Relaxed structures: KNbO3

In KNbO3, one Nb atom in 6 was replaced by As, Rh or La. All runs used one cell of 30 atoms, in which the atoms and the lattice relaxed.

KNbO3 (Pm), relaxed in r2SCAN:
{"group": "Pm", "cell": {"a": 4.049, "b": 3.967, "c": 4.051, "beta": 90.26}, "sites": [["K", "1a", 0.9951, 0, 0.0051], ["Nb", "1b", 0.4806, 0.5, 0.5197], ["O", "1a", 0.5173, 0, 0.4827], ["O", "1b", 0.0186, 0.5, 0.4883], ["O", "1b", 0.5115, 0.5, 0.9812]]}

KNbO3 (Pm), relaxed in r2SCAN+D3(BJ):
{"group": "Pm", "cell": {"a": 4.029, "b": 3.96, "c": 4.031, "beta": 90.22}, "sites": [["K", "1a", 0.996, 0, 0.0042], ["Nb", "1b", 0.4822, 0.5, 0.5182], ["O", "1a", 0.5165, 0, 0.4834], ["O", "1b", 0.0168, 0.5, 0.4881], ["O", "1b", 0.5116, 0.5, 0.983]]}

As substituting for Nb in KNbO3 (Pm), 1 in 6, relaxed in r2SCAN:
30
Lattice="-3.9389 0.0244 5.628 -3.9389 -0.0244 -5.628 0 -8.4126 2.7774" pbc="T T T"
O -3.927 -5.659 -2.916
O -3.868 -0.019 -2.873
K -3.947 -2.799 -2.81
O -1.969 -1.345 -1.555
O -5.908 -1.411 -1.472
O -3.951 -2.793 -0.091
Nb -5.908 -8.413 0.024
As -1.969 -8.398 0.02
K -3.941 -5.627 -0.007
Nb -1.969 -2.752 0.01
Nb -5.908 -2.754 0.125
O -1.969 -7.096 1.234
O -5.908 -7.034 1.318
O -1.969 -4.177 1.29
O -1.969 -1.397 1.323
O -5.908 -4.196 1.356
O -5.908 -1.345 1.41
O -3.951 -5.634 2.712
K -3.914 -8.403 2.756
K -0.025 -8.403 2.756
Nb -1.969 -5.595 2.832
K -3.931 -2.775 2.818
O -4.01 0.006 2.755
Nb -5.908 -5.647 2.903
O -1.969 -7.014 4.115
O -5.908 -4.227 4.139
O -1.969 -4.238 4.121
O -5.908 -7.09 4.21
O -3.927 -2.768 5.537
K -3.937 -5.603 5.621

As substituting for Nb in KNbO3 (Pm), 1 in 6, relaxed in PBEsol:
30
Lattice="-3.9406 0.0146 5.5938 -3.9406 -0.0146 -5.5938 0 -8.3756 2.7752" pbc="T T T"
O -3.932 -5.619 -2.877
K -3.953 -2.786 -2.798
O -3.883 -0.014 -2.845
O -1.97 -1.344 -1.523
O -5.911 -1.406 -1.445
O -3.952 -2.781 -0.073
Nb -5.911 -8.378 0.015
As -1.97 -8.366 0.012
K -3.943 -5.599 -0.008
Nb -1.97 -2.744 -0.014
Nb -5.911 -2.75 0.1
O -1.97 -7.054 1.257
O -5.911 -6.992 1.333
O -1.97 -4.163 1.296
O -1.97 -1.386 1.329
O -5.911 -4.189 1.362
O -5.911 -1.337 1.417
O -3.949 -5.604 2.716
O -3.998 0 2.749
K -3.919 -8.366 2.752
K -0.021 -8.366 2.752
Nb -1.97 -5.574 2.8
K -3.928 -2.772 2.796
Nb -5.911 -5.623 2.864
O -1.97 -6.984 4.111
O -5.911 -4.197 4.128
O -1.97 -4.21 4.118
O -5.911 -7.056 4.198
O -3.929 -2.766 5.521
K -3.938 -5.584 5.586

As substituting for Nb in KNbO3 (Pm), 1 in 6, relaxed in r2SCAN+D3(BJ):
30
Lattice="-3.9338 0.0157 5.5981 -3.9338 -0.0157 -5.5981 0 -8.3774 2.7756" pbc="T T T"
O -3.923 -5.626 -2.885
O -3.864 -0.014 -2.851
K -3.944 -2.785 -2.798
O -5.901 -1.402 -1.453
O -1.967 -1.337 -1.536
O -3.945 -2.778 -0.079
Nb -5.901 -8.378 0.023
As -1.967 -8.366 0.018
K -3.937 -5.602 -0.006
Nb -1.967 -2.741 -0.005
Nb -5.901 -2.747 0.115
O -1.967 -7.063 1.245
O -5.901 -6.995 1.329
O -1.967 -4.164 1.294
O -1.967 -1.388 1.325
O -5.901 -4.182 1.359
O -5.901 -1.332 1.417
O -3.945 -5.61 2.714
O -4.003 0.002 2.747
K -3.911 -8.369 2.752
K -0.023 -8.369 2.752
Nb -1.967 -5.574 2.808
K -3.924 -2.769 2.8
Nb -5.901 -5.631 2.883
O -1.967 -6.987 4.109
O -5.901 -4.204 4.128
O -1.967 -4.215 4.115
O -5.901 -7.063 4.204
O -3.923 -2.763 5.519
K -3.931 -5.586 5.592

Rh substituting for Nb in KNbO3 (Pm), 1 in 6, spin-polarized, relaxed in r2SCAN:
30
Lattice="-3.9667 0.0628 5.6739 -3.9667 -0.0628 -5.6739 0 -8.4751 2.743" pbc="T T T"
O -3.984 -5.732 -2.982
K -3.961 -2.812 -2.851
O -3.99 -0.058 -2.899
O -1.983 -1.468 -1.471
O -5.95 -1.456 -1.447
Nb -5.95 -8.442 -0.053
O -3.98 -2.867 -0.059
K -3.949 -5.67 -0.049
Nb -1.983 -2.742 -0.01
Nb -5.95 -2.751 0.057
O -1.983 -7.216 1.158
O -5.95 -7.096 1.252
O -1.983 -4.283 1.309
O -5.95 -4.243 1.341
O -1.983 -1.457 1.344
O -5.95 -1.387 1.398
K -3.954 -8.443 2.725
K -0.013 -8.443 2.725
O -3.95 -5.669 2.692
Nb -5.95 -5.605 2.844
K -3.973 -2.749 2.823
O -3.944 0.004 2.775
Nb -1.983 -5.507 2.869
O -5.95 -7.067 4.104
O -1.983 -7.063 4.068
O -5.95 -4.257 4.142
O -1.983 -4.218 4.174
Rh -5.95 -8.436 5.559
K -3.984 -5.608 5.625
O -3.953 -2.805 5.615

Rh substituting for Nb in KNbO3 (Pm), 1 in 6, spin-polarized, relaxed in PBEsol:
30
Lattice="-3.9618 0.0336 5.6342 -3.9618 -0.0336 -5.6342 0 -8.4321 2.7669" pbc="T T T"
O -3.976 -5.676 -2.929
O -3.98 -0.035 -2.867
K -3.959 -2.79 -2.828
O -5.943 -1.436 -1.425
O -1.981 -1.436 -1.448
Nb -5.943 -8.408 -0.03
K -3.948 -5.638 -0.029
O -3.975 -2.841 -0.042
Nb -1.981 -2.742 -0.023
Nb -5.943 -2.755 0.05
O -1.981 -7.137 1.223
O -5.943 -7.04 1.297
O -1.981 -4.252 1.317
O -5.943 -4.219 1.357
O -5.943 -1.373 1.41
O -1.981 -1.441 1.358
K -3.951 -8.408 2.747
K -0.011 -8.408 2.747
O -3.948 -5.642 2.705
Nb -5.943 -5.608 2.836
Nb -1.981 -5.515 2.846
K -3.965 -2.757 2.806
O -3.944 -0.002 2.767
O -5.943 -7.037 4.128
O -1.981 -7.037 4.081
O -5.943 -4.229 4.144
O -1.981 -4.207 4.167
Rh -5.943 -8.408 5.566
K -3.976 -5.604 5.605
O -3.948 -2.808 5.592

Rh substituting for Nb in KNbO3 (Pm), 1 in 6, spin-polarized, relaxed in r2SCAN+D3(BJ):
30
Lattice="-3.9604 0.0468 5.6462 -3.9604 -0.0468 -5.6462 0 -8.4426 2.7532" pbc="T T T"
O -3.976 -5.697 -2.95
O -3.982 -0.047 -2.878
K -3.955 -2.798 -2.836
O -1.98 -1.452 -1.457
O -5.941 -1.444 -1.435
Nb -5.941 -8.414 -0.039
K -3.945 -5.647 -0.04
O -3.973 -2.851 -0.049
Nb -1.98 -2.739 -0.015
Nb -5.941 -2.743 0.057
O -1.98 -7.168 1.191
O -5.941 -7.057 1.275
O -1.98 -4.264 1.31
O -5.941 -4.226 1.345
O -5.941 -1.378 1.401
O -1.98 -1.446 1.351
K -3.949 -8.416 2.734
K -0.011 -8.416 2.734
O -3.945 -5.65 2.696
Nb -5.941 -5.598 2.836
K -3.966 -2.751 2.811
O -3.939 0 2.768
Nb -1.98 -5.5 2.858
O -5.941 -7.044 4.113
O -1.98 -7.041 4.069
O -5.941 -4.237 4.138
O -1.98 -4.204 4.167
Rh -5.941 -8.408 5.56
K -3.976 -5.6 5.606
O -3.948 -2.804 5.597

La substituting for Nb in KNbO3 (Pm), 1 in 6, spin-polarized, relaxed in r2SCAN:
30
Lattice="-4.0247 -0.0907 5.984 -4.0247 0.0907 -5.984 0 -9.0154 3.1276" pbc="T T T"
O -4.025 -5.747 -2.983
K -4.083 -2.942 -2.932
Nb -6.037 0.016 -2.668
O -6.037 -1.414 -1.497
O -2.012 -1.646 -1.342
O -4.27 -8.939 -0.149
O -3.994 -3.198 0.024
K -4.005 -6.029 0.116
Nb -6.037 -3.216 0.135
Nb -2.012 -2.877 0.05
K -3.966 -0.002 0.081
K -0.058 -0.002 0.081
O -6.037 -1.726 1.246
O -6.037 -4.569 1.401
O -2.012 -1.678 1.444
O -2.012 -4.529 1.45
O -6.037 -7.491 1.627
O -2.012 -7.329 1.785
O -4.025 -5.837 3.001
La -6.037 -0.065 2.967
Nb -6.037 -5.966 3.146
K -3.967 -3.033 3.052
Nb -2.012 -6.083 3.204
O -6.037 -7.325 4.368
O -6.037 -4.544 4.403
O -2.012 -4.416 4.43
O -2.012 -7.27 4.564
O -3.779 -9.029 5.835
O -4.056 -3.289 6.008
K -4.044 -6.12 6.1

La substituting for Nb in KNbO3 (Pm), 1 in 6, spin-polarized, relaxed in PBEsol:
30
Lattice="-4.0421 0.0096 5.898 -4.0421 -0.0096 -5.898 0 -8.8146 2.9346" pbc="T T T"
O -4.035 -5.742 -3.004
K -4.068 -2.941 -2.93
O -6.063 -1.457 -1.501
O -2.021 -1.687 -1.335
O -4.27 -8.811 -0.317
K -4.036 -5.884 0.01
Nb -6.063 -3.062 0.012
O -4.044 -3.09 -0.033
Nb -2.021 -2.917 0.1
Nb -6.063 -8.801 0.23
O -6.063 -1.639 1.207
O -6.063 -4.467 1.329
O -6.063 -7.353 1.429
O -2.021 -4.435 1.428
O -2.021 -1.638 1.442
O -2.021 -7.147 1.604
O -4.049 -5.732 2.894
La -6.063 -0.019 2.947
K -3.997 -8.809 2.983
K -0.045 -8.809 2.983
Nb -2.021 -5.874 3.008
Nb -6.063 -5.755 3.005
K -4.016 -2.932 2.968
O -6.063 -7.211 4.136
O -6.063 -4.436 4.337
O -2.021 -4.293 4.298
O -2.021 -7.145 4.387
O -3.814 -8.802 5.581
K -4.048 -5.874 5.908
O -4.04 -3.08 5.865

La substituting for Nb in KNbO3 (Pm), 1 in 6, spin-polarized, relaxed in r2SCAN+D3(BJ):
30
Lattice="-4.0197 -0.0816 5.9476 -4.0197 0.0816 -5.9476 0 -8.9539 3.0958" pbc="T T T"
O -4.019 -5.717 -2.968
K -4.067 -2.924 -2.92
Nb -6.03 0.006 -2.673
O -6.03 -1.422 -1.49
O -2.01 -1.636 -1.333
O -4.259 -8.886 -0.167
O -3.987 -3.175 0.027
K -3.994 -5.99 0.105
Nb -6.03 -3.185 0.115
Nb -2.01 -2.86 0.059
K -3.969 -0.001 0.068
K -0.051 -0.001 0.068
O -6.03 -1.701 1.231
O -6.03 -4.541 1.387
O -2.01 -4.5 1.449
O -2.01 -1.65 1.45
O -6.03 -7.441 1.599
O -2.01 -7.275 1.763
O -4.02 -5.799 2.98
K -3.972 -3.006 3.028
La -6.03 -0.056 2.951
Nb -6.03 -5.925 3.103
Nb -2.01 -6.039 3.188
O -6.03 -7.283 4.325
O -6.03 -4.507 4.379
O -2.01 -4.379 4.391
O -2.01 -7.236 4.543
O -3.78 -8.968 5.781
O -4.052 -3.257 5.975
K -4.045 -6.072 6.053
